Relaxed structures from a DFT study of B on Hf's site in HfZrO4 (Cmmm)

They can include metastable forms and reference structures, such as a clean host or a free molecule. Learned potentials proposed many of the starting structures, and made any amorphous part.

A periodic cell (1 B, 11 Hf, 48 O and 12 Zr atoms, net moment 1 μB), relaxed in HSE06:
72
Lattice="6.855 -6.8707 0 -6.855 -6.8707 0 0 0 -9.7154" pbc="T T T"
B -0.747 -12.847 -9.704
O -4.617 -6.92 -9.705
O 2.162 -6.92 -9.714
O 4.896 -6.673 -9.712
O -1.311 -3.499 -9.709
O 1.339 -3.417 -9.696
O -0.208 -12.475 -8.455
Zr 0.011 -10.291 -8.113
O -3.404 -8.986 -8.064
O 3.467 -8.959 -8.105
O 0.032 -8.249 -8.088
Zr -3.444 -6.871 -8.146
Zr 3.431 -6.86 -8.068
O 0.041 -5.633 -8.096
O -3.385 -4.752 -8.1
O 3.429 -4.763 -8.116
Zr 0.027 -3.607 -8.116
O -0.15 -1.499 -7.813
O -1.302 -10.363 -6.481
O 1.341 -10.407 -6.514
O 2.122 -6.882 -6.485
O -4.795 -6.82 -6.516
O 4.781 -6.848 -6.475
O 1.363 -3.513 -6.477
Hf -3.405 -3.439 -6.487
O -1.31 -3.426 -6.501
Hf 3.439 -3.45 -6.478
Hf 0.008 -13.646 -6.425
O -2.073 -6.899 -6.438
Hf -0.016 -6.923 -6.448
O -3.446 -8.985 -4.858
O 3.425 -8.985 -4.854
Zr -3.422 -6.875 -4.852
Zr 3.444 -6.877 -4.851
O 0.023 -5.554 -4.889
O -3.419 -4.767 -4.882
O 3.469 -4.784 -4.865
Zr 0.042 -3.394 -4.864
O 0.011 -1.269 -4.858
O -0.009 -12.397 -4.83
Zr 0.021 -10.333 -4.843
O 0.059 -8.233 -4.839
O -2.077 -6.878 -3.278
Hf -0.02 -6.824 -3.251
O -1.324 -3.536 -3.288
O 1.36 -3.521 -3.277
O -1.309 -10.355 -3.228
O 1.344 -10.409 -3.197
O 2.119 -6.864 -3.232
O -4.773 -6.79 -3.217
O 4.772 -6.831 -3.234
Hf -3.386 -3.47 -3.241
Hf 3.432 -3.462 -3.24
Hf 0.006 -0.018 -3.101
O -0.003 -1.488 -1.87
O -3.416 -8.989 -1.656
O 0.031 -8.233 -1.653
Zr 3.429 -6.862 -1.651
Zr 0.013 -10.282 -1.609
O 3.493 -8.967 -1.629
Zr -3.468 -6.877 -1.569
O 0.052 -5.591 -1.606
O -3.397 -4.758 -1.609
O 3.426 -4.762 -1.597
Zr 0.002 -3.412 -1.625
O -0.216 -12.459 -1.24
Hf -3.432 -10.258 -0.002
O 1.354 -10.28 -0.003
O -1.339 -10.233 -0.001
O -2.018 -6.895 -0.003
Hf 0.026 -6.928 -0.029
Hf -3.399 -3.435 -0.005

A periodic cell (12 Hf, 48 O and 12 Zr atoms), relaxed in DD-RSH-CAM:
72
Lattice="6.855 -6.8707 0 -6.855 -6.8707 0 0 0 -9.7154" pbc="T T T"
O 0 -12.415 -8.096
Zr 0 -10.306 -8.096
O -3.427 -8.979 -8.096
O 3.427 -8.979 -8.096
O 0 -8.197 -8.096
Zr -3.427 -6.871 -8.096
Zr 3.428 -6.871 -8.096
O 0 -5.544 -8.096
O -3.427 -4.762 -8.096
O 3.427 -4.762 -8.096
Zr 0 -3.435 -8.096
O 0 -1.327 -8.096
O -1.329 -10.306 -6.477
O 1.329 -10.306 -6.477
O -4.756 -6.871 -6.477
O -2.099 -6.871 -6.477
Hf 0 -6.871 -6.477
O 2.099 -6.871 -6.477
O 4.756 -6.871 -6.477
Hf -3.427 -3.435 -6.477
O -1.329 -3.435 -6.477
O 1.329 -3.435 -6.477
Hf 3.427 -3.435 -6.477
Hf 0 0 -6.477
O 0 -12.415 -4.858
Zr 0 -10.306 -4.858
O -3.427 -8.979 -4.858
O 3.427 -8.979 -4.858
O 0 -8.197 -4.858
Zr -3.427 -6.871 -4.858
Zr 3.428 -6.871 -4.858
O 0 -5.544 -4.858
O -3.427 -4.762 -4.858
O 3.427 -4.762 -4.858
Zr 0 -3.435 -4.858
O 0 -1.327 -4.858
O -1.329 -10.306 -3.238
O 1.329 -10.306 -3.238
O -4.756 -6.871 -3.238
O -2.099 -6.871 -3.238
Hf 0 -6.871 -3.238
O 2.099 -6.871 -3.238
O 4.756 -6.871 -3.238
Hf -3.427 -3.435 -3.238
O -1.329 -3.435 -3.238
O 1.329 -3.435 -3.238
Hf 3.427 -3.435 -3.238
Hf 0 0 -3.238
O 0 -12.415 -1.619
Zr 0 -10.306 -1.619
O -3.427 -8.979 -1.619
O 3.427 -8.979 -1.619
O 0 -8.198 -1.619
Zr -3.427 -6.871 -1.619
Zr 3.428 -6.871 -1.619
O 0 -5.544 -1.619
O -3.427 -4.762 -1.619
O 3.427 -4.762 -1.619
Zr 0 -3.435 -1.619
O 0 -1.327 -1.619
O -1.329 -10.306 0
O 1.329 -10.306 0
O -4.756 -6.871 0
O -2.099 -6.871 0
Hf 0 -6.871 0
O 2.099 -6.871 0
O 4.756 -6.871 0
Hf -3.427 -3.435 0
O -1.329 -3.435 0
O 1.329 -3.435 0
Hf 3.427 -3.435 0
Hf 0 0 0

A periodic cell (1 B, 11 Hf, 48 O and 12 Zr atoms, charge +3), relaxed in DD-RSH-CAM:
72
Lattice="6.855 -6.8707 0 -6.855 -6.8707 0 0 0 -9.7154" pbc="T T T"
Hf -3.411 -10.303 -9.697
O -1.291 -10.334 -9.655
O 1.326 -10.291 -9.651
O 2.143 -6.838 -9.699
Hf -3.413 -3.42 -9.696
O 1.336 -3.429 -9.682
O 4.96 -7.045 -9.456
O 6.285 -6.948 -9.074
O -0.214 -1.106 -8.181
Zr 0.008 -10.005 -8.074
O -3.426 -8.951 -8.098
O 3.368 -8.968 -8.06
O 0.011 -8.078 -8.086
Zr -3.499 -6.858 -8.123
O -0.007 -5.497 -8.073
O -3.436 -4.764 -8.095
O 3.415 -4.76 -8.071
Zr -0.021 -3.491 -8.109
Zr 3.308 -6.862 -7.993
O 1.303 -10.355 -6.492
Hf -3.432 -10.284 -6.464
O -1.312 -10.321 -6.505
Hf 3.425 -10.298 -6.461
O -4.853 -6.85 -6.521
O -2.152 -6.846 -6.531
O -1.316 -3.371 -6.466
O 1.299 -3.309 -6.483
Hf -0.073 -6.806 -6.413
O 2.058 -6.844 -6.41
O 4.758 -6.827 -6.447
Hf -0.044 -0.133 -6.275
O -0.014 -12.429 -4.864
O -0.024 -8.185 -4.854
Zr -3.462 -6.854 -4.875
Zr 0 -10.291 -4.839
O -3.392 -8.962 -4.843
O 3.408 -8.958 -4.841
Zr 3.436 -6.853 -4.83
O -0.017 -5.529 -4.82
O -3.403 -4.753 -4.845
O 3.41 -4.749 -4.847
Zr 0.004 -3.47 -4.817
O -0.01 -1.321 -4.763
O -2.097 -6.863 -3.259
O -4.755 -6.833 -3.273
Hf -0.009 -13.654 -3.194
O -1.287 -10.39 -3.184
Hf -3.401 -10.296 -3.219
O 1.322 -10.33 -3.21
Hf -0.015 -6.89 -3.214
O 2.111 -6.864 -3.184
O 4.78 -6.845 -3.194
Hf -3.413 -3.426 -3.221
O 1.345 -3.41 -3.217
O -1.3 -3.347 -3.191
Zr -3.388 -6.856 -1.68
Zr 0.043 -10.316 -1.558
O -3.4 -8.97 -1.604
O 3.43 -8.953 -1.594
O 0.001 -8.19 -1.572
Zr 3.389 -6.867 -1.646
O 0.008 -5.504 -1.628
O 3.47 -4.775 -1.583
O -3.425 -4.749 -1.603
Zr 0.052 -3.353 -1.592
O 0.257 -1.161 -1.502
O 0.207 -12.579 -1.429
B -6.21 -6.89 -0.741
O -4.959 -6.867 -0.116
O -2.139 -6.837 0
Hf -0.025 -6.765 -0.035
O -1.312 -3.405 -0.002

A periodic cell (1 B, 11 Hf, 48 O and 12 Zr atoms, charge +2, net moment 1 μB), relaxed in DD-RSH-CAM:
72
Lattice="6.855 -6.8707 0 -6.855 -6.8707 0 0 0 -9.7154" pbc="T T T"
O -1.345 -10.297 -9.653
O 1.283 -10.343 -9.667
Hf 3.408 -10.304 -9.697
O -2.138 -6.841 -9.707
O 2.182 -6.838 -9.709
O -1.361 -3.468 -9.698
O 1.298 -3.409 -9.695
Hf 3.387 -3.432 -9.696
O -5.047 -6.787 -9.596
O -6.259 -6.558 -9.272
Zr -0.021 -10.015 -8.086
O 3.458 -8.964 -8.081
O -3.45 -8.946 -8.081
O -0.006 -8.098 -8.09
Zr 3.565 -6.866 -8.12
O -0.008 -5.55 -8.074
O -3.444 -4.777 -8.089
O 3.448 -4.765 -8.101
Zr -3.261 -6.854 -7.986
Zr -0.035 -3.405 -8.05
O -0.12 -1.487 -7.794
O 1.294 -10.356 -6.52
O -1.326 -10.343 -6.504
O 2.173 -6.852 -6.544
O -4.754 -6.826 -6.495
O 4.831 -6.764 -6.484
Hf 3.394 -3.45 -6.462
Hf -3.432 -3.449 -6.455
O -2.057 -6.845 -6.416
Hf 0.103 -6.787 -6.43
O -1.361 -3.548 -6.383
O 1.322 -3.51 -6.417
Hf 0.039 -0.209 -6.379
Zr -0.013 -10.336 -4.851
O -3.44 -8.957 -4.861
O 3.392 -8.969 -4.859
O 0.05 -8.2 -4.867
Zr -3.475 -6.854 -4.851
Zr 3.461 -6.85 -4.879
O 0.017 -12.425 -4.829
O 0.055 -5.567 -4.787
O -3.475 -4.76 -4.819
O 3.409 -4.745 -4.822
Zr -0.016 -3.503 -4.8
O 0.015 -1.352 -4.798
O 4.763 -6.881 -3.282
Hf 0.015 -13.691 -3.239
O -1.344 -10.274 -3.224
O 1.284 -10.34 -3.185
Hf 3.394 -10.279 -3.215
O -4.754 -6.869 -3.204
O -2.086 -6.876 -3.241
Hf 0.054 -6.936 -3.212
O 2.125 -6.878 -3.236
O -1.356 -3.403 -3.192
Hf 3.396 -3.404 -3.22
O 1.298 -3.342 -3.166
Zr -3.308 -6.855 -1.7
Zr 3.45 -6.847 -1.667
O -0.245 -12.502 -1.562
Zr -0.061 -10.315 -1.577
O 3.411 -8.962 -1.589
O -3.447 -8.932 -1.574
O -0.006 -8.193 -1.556
O 0.004 -5.503 -1.634
O -3.481 -4.775 -1.593
O 3.426 -4.739 -1.615
Zr -0.049 -3.334 -1.557
O -0.178 -1.111 -1.467
B 6.322 -6.799 -0.714
O 5.017 -6.798 -0.114
Hf 0.072 -6.731 -0.024

A periodic cell (1 B, 11 Hf, 48 O and 12 Zr atoms, charge +1), relaxed in DD-RSH-CAM:
72
Lattice="6.855 -6.8707 0 -6.855 -6.8707 0 0 0 -9.7154" pbc="T T T"
O -1.336 -10.3 -9.661
O 1.303 -10.307 -9.682
Hf 3.418 -10.305 -9.699
O -2.147 -6.848 -9.714
O 2.187 -6.84 -9.713
O -1.348 -3.469 -9.706
O 1.305 -3.418 -9.69
Hf 3.397 -3.425 -9.696
O -4.917 -6.775 -9.632
O -6.271 -6.507 -9.26
Zr -0.003 -10.039 -8.099
O -3.438 -8.969 -8.07
O 3.471 -8.962 -8.082
O 0.001 -8.12 -8.086
Zr 3.587 -6.868 -8.135
O -0.012 -5.57 -8.077
O -3.431 -4.759 -8.083
O 3.449 -4.767 -8.105
Zr -3.367 -6.859 -8.044
Zr -0.025 -3.441 -8.047
O -0.203 -1.556 -7.726
O -1.315 -10.355 -6.51
O 1.302 -10.358 -6.518
O 2.15 -6.853 -6.543
O -4.771 -6.834 -6.484
O 4.812 -6.747 -6.483
Hf -3.417 -3.453 -6.456
Hf 3.408 -3.456 -6.463
O -2.087 -6.844 -6.444
Hf 0.059 -6.797 -6.428
O -1.361 -3.596 -6.368
O 1.336 -3.521 -6.416
Hf 0.034 -0.197 -6.414
Zr -0.007 -10.343 -4.851
O -3.428 -8.961 -4.864
O 3.398 -8.965 -4.868
O 0.02 -8.201 -4.864
Zr 3.417 -6.849 -4.887
O -0.002 -12.415 -4.827
Zr -3.43 -6.855 -4.838
O 0.038 -5.566 -4.784
O -3.471 -4.756 -4.813
O 3.41 -4.747 -4.817
Zr -0.009 -3.494 -4.809
O 0.003 -1.353 -4.825
O 4.749 -6.895 -3.294
Hf -0.011 -13.703 -3.244
Hf -3.448 -10.263 -3.22
O -1.339 -10.273 -3.225
O 1.297 -10.327 -3.193
Hf 3.407 -10.265 -3.218
O -4.779 -6.874 -3.224
O -2.124 -6.867 -3.195
Hf 0.007 -6.931 -3.201
O 2.112 -6.874 -3.224
O -1.342 -3.384 -3.192
O 1.306 -3.343 -3.17
Zr 3.468 -6.843 -1.664
O -0.229 -12.482 -1.602
Zr -0.045 -10.345 -1.584
O 3.432 -8.955 -1.587
O -3.453 -8.945 -1.58
O -0.003 -8.194 -1.559
Zr -3.455 -6.842 -1.625
O 0.009 -5.503 -1.628
O -3.468 -4.746 -1.613
O 3.436 -4.736 -1.618
Zr -0.035 -3.29 -1.554
O -0.134 -1.105 -1.457
B 6.436 -6.765 -0.631
O 5.047 -6.777 -0.1
Hf 0.046 -6.751 -0.029

A periodic cell (1 B, 11 Hf, 48 O and 12 Zr atoms, net moment 1 μB), relaxed in DD-RSH-CAM:
72
Lattice="6.855 -6.8707 0 -6.855 -6.8707 0 0 0 -9.7154" pbc="T T T"
O -1.337 -10.278 -9.679
O 1.314 -10.332 -9.697
O -2.004 -6.869 -9.705
O -4.57 -6.831 -9.694
Hf -3.433 -3.452 -9.707
O -1.335 -3.455 -9.694
O 1.317 -3.413 -9.701
Hf 3.408 -3.426 -9.71
O -0.062 -13.058 -8.964
Zr 0.001 -10.092 -8.115
O -3.413 -9 -8.063
O 3.461 -8.975 -8.088
O 0.036 -8.166 -8.081
Zr -3.415 -6.879 -8.13
Zr 3.494 -6.876 -8.127
O 0.033 -5.581 -8.07
O -3.391 -4.756 -8.09
O 3.436 -4.776 -8.117
Zr -0.001 -3.47 -8.045
O -0.046 -1.586 -7.711
O -1.3 -10.385 -6.511
O 1.314 -10.395 -6.525
O 2.153 -6.863 -6.531
O -4.762 -6.808 -6.493
O 4.815 -6.78 -6.517
Hf -3.405 -3.471 -6.466
Hf 3.422 -3.469 -6.469
Hf 0.04 -0.161 -6.458
O -2.052 -6.859 -6.417
Hf 0.017 -6.824 -6.43
O -1.344 -3.577 -6.377
O 1.356 -3.555 -6.4
Zr 0.012 -10.348 -4.856
O -3.431 -8.977 -4.877
O 3.413 -8.978 -4.878
O 0.046 -8.22 -4.869
Zr 3.45 -6.865 -4.893
O 0 -12.422 -4.792
Zr -3.406 -6.864 -4.847
O 0.046 -5.552 -4.799
O -3.453 -4.759 -4.817
O 3.44 -4.762 -4.819
Zr 0.011 -3.47 -4.81
O 0.007 -1.33 -4.834
O -2.075 -6.879 -3.268
O 2.103 -6.878 -3.287
O 4.748 -6.917 -3.276
Hf 0.007 -13.713 -3.216
O 1.311 -10.353 -3.194
Hf -3.437 -10.268 -3.225
O -1.329 -10.274 -3.238
Hf 3.424 -10.28 -3.222
O -4.772 -6.883 -3.201
Hf -0.018 -6.899 -3.21
O -1.325 -3.351 -3.186
O 1.31 -3.299 -3.161
Zr 3.384 -6.854 -1.691
O -0.287 -12.462 -1.568
Zr -0.042 -10.318 -1.598
O -3.397 -8.973 -1.601
O 3.405 -8.967 -1.598
O 0.03 -8.202 -1.584
Zr -3.442 -6.857 -1.56
O 0.031 -5.493 -1.637
O -3.407 -4.739 -1.627
O 3.405 -4.744 -1.634
Zr -0.034 -3.226 -1.537
O -0.171 -1.05 -1.345
B 6.256 -6.653 -0.567
O 4.849 -6.778 -0.161
O 2.161 -6.866 -0.002
Hf 0.032 -6.758 -0.038

A periodic cell (1 B, 11 Hf, 48 O and 12 Zr atoms, charge -1), relaxed in DD-RSH-CAM:
72
Lattice="6.855 -6.8707 0 -6.855 -6.8707 0 0 0 -9.7154" pbc="T T T"
O -0.241 -12.445 -8.478
Zr -0.001 -10.272 -8.116
O -3.42 -8.991 -8.068
O 3.483 -8.964 -8.094
O 0.031 -8.23 -8.091
Zr -3.443 -6.875 -8.144
Zr 3.436 -6.859 -8.063
O 0.046 -5.598 -8.087
O -3.401 -4.751 -8.106
O 3.429 -4.76 -8.109
Zr 0.003 -3.416 -8.092
O -0.007 -1.5 -7.8
O 1.332 -10.396 -6.524
O -1.309 -10.347 -6.487
Hf -0.012 -6.883 -6.461
O 2.135 -6.876 -6.486
O -4.759 -6.806 -6.504
O 4.771 -6.839 -6.476
Hf -3.397 -3.459 -6.481
Hf 3.425 -3.452 -6.475
Hf 0.012 -0.037 -6.544
O -2.073 -6.884 -6.434
O -1.337 -3.544 -6.437
O 1.359 -3.527 -6.445
O 0.003 -12.416 -4.857
Zr 0.02 -10.386 -4.859
O -3.445 -8.986 -4.858
O 3.432 -8.987 -4.858
O 0.06 -8.241 -4.858
Zr -3.429 -6.873 -4.858
Zr 3.456 -6.877 -4.858
O 0.043 -5.576 -4.859
O -3.454 -4.766 -4.858
O 3.472 -4.78 -4.858
Zr 0.023 -3.427 -4.858
O 0.007 -1.301 -4.858
O -2.073 -6.884 -3.282
Hf -0.012 -6.88 -3.256
O -1.337 -3.545 -3.279
O 1.36 -3.528 -3.271
O 1.331 -10.395 -3.192
O -1.309 -10.347 -3.229
O 2.134 -6.875 -3.231
O -4.759 -6.806 -3.211
O 4.77 -6.839 -3.24
Hf -3.397 -3.459 -3.235
Hf 3.426 -3.452 -3.241
Hf 0.012 -0.032 -3.165
O -0.007 -1.501 -1.917
Zr 3.434 -6.859 -1.654
Zr -0.001 -10.268 -1.6
O -3.42 -8.991 -1.648
O 3.483 -8.964 -1.622
O 0.032 -8.229 -1.626
Zr -3.442 -6.875 -1.572
O 0.046 -5.599 -1.629
O -3.4 -4.75 -1.61
O 3.429 -4.76 -1.607
Zr 0.003 -3.418 -1.623
O -0.241 -12.449 -1.243
B -0.767 -12.825 -0.002
Hf -3.452 -10.269 0
O 1.346 -10.274 -0.001
O -1.351 -10.225 -0.001
O -4.579 -6.895 -0.001
O -2.008 -6.887 0
Hf 0.031 -6.854 0.001
O 2.179 -6.911 0
O 4.884 -6.65 -0.001
O -1.32 -3.468 0
O 1.334 -3.451 0
Hf -3.406 -3.435 -0.001

A periodic cell (1 B, 11 Hf, 48 O and 12 Zr atoms, net moment 1 μB), relaxed in DD-RSH-CAM:
72
Lattice="6.855 -6.8707 0 -6.855 -6.8707 0 0 0 -9.7154" pbc="T T T"
B -0.764 -12.831 -9.702
O -4.586 -6.913 -9.707
O 2.172 -6.919 -9.711
O 4.882 -6.648 -9.711
O -1.309 -3.502 -9.709
O 1.329 -3.427 -9.692
O -0.227 -12.463 -8.46
Zr 0.007 -10.285 -8.117
O -3.408 -8.988 -8.066
O 3.473 -8.961 -8.103
O 0.033 -8.246 -8.086
Zr -3.43 -6.869 -8.148
Zr 3.437 -6.857 -8.063
O 0.043 -5.627 -8.095
O 3.423 -4.759 -8.111
O -3.385 -4.749 -8.098
Zr 0.017 -3.608 -8.11
O -0.149 -1.492 -7.827
O -1.3 -10.359 -6.482
O 1.333 -10.406 -6.517
Hf -0.009 -6.923 -6.45
O 2.131 -6.883 -6.484
O 4.784 -6.851 -6.473
O -4.787 -6.824 -6.521
O -1.311 -3.454 -6.489
O 1.352 -3.508 -6.476
Hf 3.436 -3.451 -6.478
Hf -3.405 -3.444 -6.486
Hf 0.012 -13.66 -6.421
O -2.071 -6.897 -6.432
O -3.445 -8.985 -4.859
O 3.429 -8.986 -4.857
Zr -3.423 -6.873 -4.851
Zr 3.45 -6.873 -4.852
O 0.031 -5.563 -4.886
O -3.43 -4.766 -4.877
O 3.468 -4.78 -4.864
Zr 0.036 -3.404 -4.861
O 0.012 -1.27 -4.858
O -0.001 -12.403 -4.843
Zr 0.019 -10.333 -4.848
O 0.061 -8.231 -4.845
O -2.075 -6.877 -3.284
Hf -0.013 -6.829 -3.251
O -1.325 -3.538 -3.286
O 1.356 -3.519 -3.277
O 1.332 -10.4 -3.199
O -1.303 -10.35 -3.232
O 2.13 -6.867 -3.232
O -4.766 -6.8 -3.209
O 4.772 -6.835 -3.233
Hf -3.391 -3.467 -3.241
Hf 3.429 -3.459 -3.241
Hf 0.008 -0.023 -3.106
O -0.007 -1.498 -1.887
O -3.419 -8.991 -1.652
Zr 3.431 -6.858 -1.651
Zr 0.006 -10.281 -1.604
O 3.491 -8.969 -1.625
O 0.032 -8.232 -1.65
Zr -3.45 -6.875 -1.568
O 0.054 -5.601 -1.608
O -3.4 -4.752 -1.613
O 3.422 -4.758 -1.601
Zr 0.001 -3.421 -1.627
O -0.234 -12.456 -1.232
Hf -3.439 -10.261 -0.001
O 1.347 -10.276 -0.004
O -1.342 -10.232 -0.001
O -2.006 -6.894 -0.002
Hf 0.031 -6.928 -0.027
Hf -3.402 -3.438 -0.003

A periodic cell (1 B, 11 Hf, 48 O and 12 Zr atoms, charge +2, atomic moments summing to 0.9 μB), relaxed in r2SCAN:
72
Lattice="6.855 -6.8707 0 -6.855 -6.8707 0 0 0 -9.7154" pbc="T T T"
O -1.302 -10.356 -9.666
Hf -3.406 -10.306 -9.696
O 1.362 -10.322 -9.655
O -2.159 -6.837 -9.7
O 1.378 -3.469 -9.703
Hf -3.388 -3.431 -9.695
O -1.312 -3.403 -9.69
O 4.989 -6.794 -9.59
O 6.261 -6.564 -9.234
Zr 0.025 -10.041 -8.088
O -3.451 -8.97 -8.076
O 3.44 -8.951 -8.078
O 0.012 -8.102 -8.088
Zr -3.586 -6.867 -8.129
O 0.023 -5.545 -8.071
O -3.432 -4.759 -8.1
O 3.431 -4.77 -8.088
Zr 0.043 -3.398 -8.059
Zr 3.248 -6.853 -8.001
O 0.165 -1.441 -7.836
O -1.308 -10.381 -6.523
O 1.346 -10.365 -6.5
O -2.153 -6.854 -6.549
O 4.766 -6.817 -6.513
O -4.846 -6.731 -6.474
Hf -3.394 -3.452 -6.463
Hf 3.439 -3.448 -6.454
Hf -0.1 -6.79 -6.431
O 2.039 -6.846 -6.401
O -1.331 -3.486 -6.431
O 1.379 -3.533 -6.388
Hf -0.042 -0.183 -6.383
Zr 0.011 -10.336 -4.85
O -3.38 -8.971 -4.862
O 3.439 -8.96 -4.867
O -0.05 -8.203 -4.872
Zr -3.447 -6.847 -4.886
O -0.025 -12.437 -4.828
Zr 3.479 -6.854 -4.847
O -0.06 -5.57 -4.786
O 3.472 -4.754 -4.814
O -3.386 -4.739 -4.815
Zr 0.013 -3.503 -4.809
O -0.016 -1.344 -4.813
O -4.775 -6.885 -3.276
Hf -0.007 -13.702 -3.243
Hf -3.396 -10.273 -3.218
O -1.304 -10.342 -3.187
O 1.363 -10.279 -3.227
Hf 3.459 -10.267 -3.223
O -2.102 -6.882 -3.236
Hf -0.039 -6.939 -3.21
O 2.075 -6.877 -3.236
O 4.779 -6.878 -3.194
O 1.372 -3.398 -3.2
O -1.315 -3.328 -3.172
Zr 3.33 -6.853 -1.682
Zr -3.435 -6.847 -1.667
O 0.214 -12.5 -1.56
Zr 0.052 -10.325 -1.583
O -3.407 -8.965 -1.583
O 3.444 -8.94 -1.569
O -0.013 -5.508 -1.643
O 3.482 -4.766 -1.595
O -3.417 -4.735 -1.617
Zr 0.044 -3.326 -1.565
O -0.001 -8.19 -1.549
O 0.158 -1.133 -1.466
B -6.352 -6.808 -0.681
O -5.022 -6.797 -0.091
O 2.102 -6.839 0
Hf -0.068 -6.731 -0.023
